Computed properties of Y2Co2Cu (Immm)

Y2Co2Cu was built from Y2Ir2Cu (Immm) by replacing Ir by Co.

Structure relaxed by PBEsol in our DFT code. Also run on that structure: v2-sregTM (VASP). Relaxed separately: the hybrid HSEsol (our DFT code) and the machine-learned potential PET-OMat-S.

Computing times, on virtual CPUs of a shared AMD EPYC server
Method | k-points | One run
PBEsol (our DFT code) | 10×10×10 | 1.8 min on 1 CPU
v2-sregTM (VASP) | 10×10×10 | not given
HSE06 (our DFT code) | 8×8×8 | 71 s on 12 CPUs
HSEsol (our DFT code) | 8×8×8 | 2 min on 8 CPUs
PET-OMat-S | n/a | under 1 s on 1 CPU
PBEsol+DMFT (w2dynamics) | 10×10×10 | not given
One run is the wall time to compute the 5-atom cell from scratch, at fixed geometry with those k-points, plus any analysis of its bands, orbitals and charges, which differs between methods. DMFT's k-points and times are for primitive cells, which can have fewer atoms, and one run covers its bands and all the iterations of its loop.

HSEsol tends to make a metal's bands too wide and its moments too large, so a GGA is often nearer to measurement. HSEsol is HSE06's screened hybrid on PBEsol in place of PBE. v2-sregTM is a simplified and regularised form of Tao and Mo's meta-GGA. The density of states is a broadened average over interpolated bands, and can be 20% or more from the value at the Fermi level itself. The spins were started parallel, and another order may lie lower.

Formation energy (eV/atom): PBEsol gives −0.182, PET-OMat-S gives −0.205
Spin moment per atom (μB): PBEsol gives 0.07, HSEsol gives 0.38, v2-sregTM gives 0.12
Volume per atom (Å³): PBEsol gives 16.97, PET-OMat-S gives 17.74
Bulk modulus (GPa): PBEsol gives 106, PET-OMat-S gives 92
Density of states at E_F (states/eV per atom): PBEsol gives 0.90, HSEsol gives 0.48, v2-sregTM gives 0.80
Shear modulus (GPa): PBEsol gives 36, PET-OMat-S gives 28
Debye temperature from elasticity (K): PBEsol gives 296, PET-OMat-S gives 260

It has no band gap in PBEsol, and the states at the Fermi level are mainly Co d and Y d. It has none in HSEsol either. r2SCAN in our DFT code has no result, as it relaxes the crystal to another structure. Dynamical mean-field theory (PBEsol+DMFT in w2dynamics; U = 7.3 eV and J = 0.88 eV on Co d) describes the paramagnet at 600 K. Such results depend on U and J. The paramagnet is a Fermi liquid. It has a mass enhancement of 1.4 and no large unscreened d moment.

At 0 K, PBEsol finds no imaginary vibration at the zone centre, though HSEsol finds it unstable, with imaginary vibration at the zone centre (down to 638i cm⁻¹).

The crystal is orthorhombic (Immm). Its primitive cell in POSCAR format:
Y2Co2Cu
1.0
2.6125 -2.0325 -3.9941
-2.6125 2.0325 -3.9941
2.6125 2.0325 3.9941
Cu Y Co
1 2 2
Direct
0 0.5 0.5
0.2927 0.2927 0
0.7073 0.7073 0
0.2809 0 0.2809
0.7191 0 0.7191